Relaxed structures: Hf2Ge

In Hf2Ge, one Ge atom in 8 was replaced by Al, Ga or Sb. All runs used one cell of 24 atoms, in which the atoms and the lattice relaxed.

Hf2Ge (I4/mcm), relaxed in SG4 (VASP):
{"group": "I4/mcm", "cell": {"a": 6.558, "c": 5.246}, "sites": [["Ge", "4a", 0, 0, 0.25], ["Hf", "8h", 0.1554, 0.3446, 0.5]]}

Al substituting for Ge in Hf2Ge (I4/mcm), 1 in 8, relaxed in r2SCAN (our DFT code):
{"group": "I422", "cell": {"a": 9.375, "c": 10.545}, "sites": [["Al", "2b", 0, 0, 0.5], ["Ge", "2a", 0, 0, 0], ["Ge", "4c", 0, 0.5, 0], ["Ge", "4d", 0, 0.5, 0.25], ["Ge", "4e", 0, 0, 0.2545], ["Hf", "16k", 0.0939, 0.2492, 0.8754], ["Hf", "16k", 0.0966, 0.2514, 0.3753]]}

Al substituting for Ge in Hf2Ge (I4/mcm), 1 in 8, relaxed in PBEsol (our DFT code):
{"group": "I422", "cell": {"a": 9.3, "c": 10.485}, "sites": [["Al", "2b", 0, 0, 0.5], ["Ge", "2a", 0, 0, 0], ["Ge", "4c", 0, 0.5, 0], ["Ge", "4d", 0, 0.5, 0.25], ["Ge", "4e", 0, 0, 0.2542], ["Hf", "16k", 0.0938, 0.2493, 0.8754], ["Hf", "16k", 0.0964, 0.2516, 0.3751]]}

Al substituting for Ge in Hf2Ge (I4/mcm), 1 in 8, relaxed in SG4 (VASP):
{"group": "I422", "cell": {"a": 9.307, "c": 10.485}, "sites": [["Al", "2b", 0, 0, 0.5], ["Ge", "2a", 0, 0, 0], ["Ge", "4c", 0, 0.5, 0], ["Ge", "4d", 0, 0.5, 0.25], ["Ge", "4e", 0, 0, 0.2541], ["Hf", "16k", 0.0937, 0.2493, 0.8753], ["Hf", "16k", 0.0963, 0.2517, 0.375]]}

Al substituting for Ge in Hf2Ge (I4/mcm), 1 in 8, relaxed in HSE06 (our DFT code):
{"group": "I422", "cell": {"a": 9.411, "c": 10.545}, "sites": [["Al", "2b", 0, 0, 0.5], ["Ge", "2a", 0, 0, 0], ["Ge", "4c", 0, 0.5, 0], ["Ge", "4d", 0, 0.5, 0.25], ["Ge", "4e", 0, 0, 0.254], ["Hf", "16k", 0.0942, 0.2493, 0.8755], ["Hf", "16k", 0.0968, 0.2514, 0.3754]]}

Ga substituting for Ge in Hf2Ge (I4/mcm), 1 in 8, relaxed in r2SCAN (our DFT code):
{"group": "I422", "cell": {"a": 9.358, "c": 10.547}, "sites": [["Ga", "2b", 0, 0, 0.5], ["Ge", "2a", 0, 0, 0], ["Ge", "4c", 0, 0.5, 0], ["Ge", "4d", 0, 0.5, 0.25], ["Ge", "4e", 0, 0, 0.2526], ["Hf", "16k", 0.0944, 0.2495, 0.8752], ["Hf", "16k", 0.0957, 0.2503, 0.3754]]}

Ga substituting for Ge in Hf2Ge (I4/mcm), 1 in 8, relaxed in PBEsol (our DFT code):
{"group": "I422", "cell": {"a": 9.283, "c": 10.484}, "sites": [["Ga", "2b", 0, 0, 0.5], ["Ge", "2a", 0, 0, 0], ["Ge", "4c", 0, 0.5, 0], ["Ge", "4d", 0, 0.5, 0.25], ["Ge", "4e", 0, 0, 0.2525], ["Hf", "16k", 0.0943, 0.2496, 0.8752], ["Hf", "16k", 0.0955, 0.2504, 0.3753]]}

Ga substituting for Ge in Hf2Ge (I4/mcm), 1 in 8, relaxed in SG4 (VASP):
{"group": "I422", "cell": {"a": 9.289, "c": 10.484}, "sites": [["Ga", "2b", 0, 0, 0.5], ["Ge", "2a", 0, 0, 0], ["Ge", "4c", 0, 0.5, 0], ["Ge", "4d", 0, 0.5, 0.25], ["Ge", "4e", 0, 0, 0.2524], ["Hf", "16k", 0.0941, 0.2496, 0.8751], ["Hf", "16k", 0.0954, 0.2504, 0.3753]]}

Ga substituting for Ge in Hf2Ge (I4/mcm), 1 in 8, relaxed in HSE06 (our DFT code):
{"group": "I422", "cell": {"a": 9.396, "c": 10.548}, "sites": [["Ga", "2b", 0, 0, 0.5], ["Ge", "2a", 0, 0, 0], ["Ge", "4c", 0, 0.5, 0], ["Ge", "4d", 0, 0.5, 0.25], ["Ge", "4e", 0, 0, 0.2524], ["Hf", "16k", 0.0946, 0.2495, 0.8753], ["Hf", "16k", 0.096, 0.2505, 0.3753]]}

Sb substituting for Ge in Hf2Ge (I4/mcm), 1 in 8, relaxed in r2SCAN (our DFT code):
{"group": "I422", "cell": {"a": 9.374, "c": 10.667}, "sites": [["Ge", "2a", 0, 0, 0], ["Ge", "4c", 0, 0.5, 0], ["Ge", "4d", 0, 0.5, 0.25], ["Ge", "4e", 0, 0, 0.2441], ["Hf", "16k", 0.0943, 0.2506, 0.8744], ["Hf", "16k", 0.0962, 0.2544, 0.3706], ["Sb", "2b", 0, 0, 0.5]]}

Sb substituting for Ge in Hf2Ge (I4/mcm), 1 in 8, relaxed in PBEsol (our DFT code):
{"group": "I422", "cell": {"a": 9.296, "c": 10.612}, "sites": [["Ge", "2a", 0, 0, 0], ["Ge", "4c", 0, 0.5, 0], ["Ge", "4d", 0, 0.5, 0.25], ["Ge", "4e", 0, 0, 0.2441], ["Hf", "16k", 0.0942, 0.2507, 0.8746], ["Hf", "16k", 0.0962, 0.2544, 0.3707], ["Sb", "2b", 0, 0, 0.5]]}

Sb substituting for Ge in Hf2Ge (I4/mcm), 1 in 8, relaxed in SG4 (VASP):
{"group": "I422", "cell": {"a": 9.3, "c": 10.606}, "sites": [["Ge", "2a", 0, 0, 0], ["Ge", "4c", 0, 0.5, 0], ["Ge", "4d", 0, 0.5, 0.25], ["Ge", "4e", 0, 0, 0.2441], ["Hf", "16k", 0.0941, 0.2507, 0.8747], ["Hf", "16k", 0.096, 0.2544, 0.3707], ["Sb", "2b", 0, 0, 0.5]]}

Sb substituting for Ge in Hf2Ge (I4/mcm), 1 in 8, relaxed in HSE06 (our DFT code):
{"group": "I422", "cell": {"a": 9.411, "c": 10.65}, "sites": [["Ge", "2a", 0, 0, 0], ["Ge", "4c", 0, 0.5, 0], ["Ge", "4d", 0, 0.5, 0.25], ["Ge", "4e", 0, 0, 0.2441], ["Hf", "16k", 0.0947, 0.2506, 0.8738], ["Hf", "16k", 0.0963, 0.2541, 0.3702], ["Sb", "2b", 0, 0, 0.5]]}
